Relaxed structures: SnGe

Hydrostatic pressure was applied to SnGe. The atoms and the lattice relaxed at each pressure.

SnGe (R-3m), relaxed in MS0 (VASP):
{"group": "R-3m", "cell": {"a": 4.31, "c": 21.583}, "sites": [["Ge", "6c", 0, 0, 0.1835], ["Sn", "6c", 0, 0, 0.3065]]}

SnGe (R-3m), relaxed in LDA (SIESTA):
{"group": "R-3m", "cell": {"a": 4.307, "c": 21.384}, "sites": [["Ge", "6c", 0, 0, 0.1831], ["Sn", "6c", 0, 0, 0.3065]]}

SnGe (R-3m), at 0.5 GPa, relaxed in r2SCAN (VASP):
{"group": "R-3m", "cell": {"a": 4.321, "c": 21.426}, "sites": [["Ge", "6c", 0, 0, 0.1832], ["Sn", "6c", 0, 0, 0.3065]]}

SnGe (R-3m), at 0.5 GPa, relaxed in PBEsol (Quantum ESPRESSO):
{"group": "R-3m", "cell": {"a": 4.295, "c": 21.412}, "sites": [["Ge", "6c", 0, 0, 0.1828], ["Sn", "6c", 0, 0, 0.3059]]}

SnGe (R-3m), at 0.5 GPa, relaxed in MS0 (VASP):
{"group": "R-3m", "cell": {"a": 4.294, "c": 21.527}, "sites": [["Ge", "6c", 0, 0, 0.1834], ["Sn", "6c", 0, 0, 0.3063]]}

SnGe (R-3m), at 0.5 GPa, relaxed in LDA (SIESTA):
{"group": "R-3m", "cell": {"a": 4.293, "c": 21.326}, "sites": [["Ge", "6c", 0, 0, 0.183], ["Sn", "6c", 0, 0, 0.3064]]}

SnGe (R-3m), at 1 GPa, relaxed in r2SCAN (VASP):
{"group": "R-3m", "cell": {"a": 4.306, "c": 21.372}, "sites": [["Ge", "6c", 0, 0, 0.1832], ["Sn", "6c", 0, 0, 0.3064]]}

SnGe (R-3m), at 1 GPa, relaxed in PBEsol (Quantum ESPRESSO):
{"group": "R-3m", "cell": {"a": 4.28, "c": 21.357}, "sites": [["Ge", "6c", 0, 0, 0.1828], ["Sn", "6c", 0, 0, 0.3058]]}

SnGe (R-3m), at 1 GPa, relaxed in MS0 (VASP):
{"group": "R-3m", "cell": {"a": 4.278, "c": 21.481}, "sites": [["Ge", "6c", 0, 0, 0.1834], ["Sn", "6c", 0, 0, 0.3062]]}

SnGe (R-3m), at 1 GPa, relaxed in LDA (SIESTA):
{"group": "R-3m", "cell": {"a": 4.279, "c": 21.271}, "sites": [["Ge", "6c", 0, 0, 0.183], ["Sn", "6c", 0, 0, 0.3063]]}

SnGe (R-3m), at 2 GPa, relaxed in r2SCAN (VASP):
{"group": "R-3m", "cell": {"a": 4.279, "c": 21.272}, "sites": [["Ge", "6c", 0, 0, 0.1831], ["Sn", "6c", 0, 0, 0.3062]]}

SnGe (R-3m), at 2 GPa, relaxed in PBEsol (Quantum ESPRESSO):
{"group": "R-3m", "cell": {"a": 4.252, "c": 21.253}, "sites": [["Ge", "6c", 0, 0, 0.1827], ["Sn", "6c", 0, 0, 0.3056]]}

SnGe (R-3m), at 2 GPa, relaxed in MS0 (VASP):
{"group": "R-3m", "cell": {"a": 4.249, "c": 21.386}, "sites": [["Ge", "6c", 0, 0, 0.1833], ["Sn", "6c", 0, 0, 0.3059]]}

SnGe (R-3m), at 2 GPa, relaxed in LDA (SIESTA):
{"group": "R-3m", "cell": {"a": 4.253, "c": 21.169}, "sites": [["Ge", "6c", 0, 0, 0.1829], ["Sn", "6c", 0, 0, 0.3061]]}
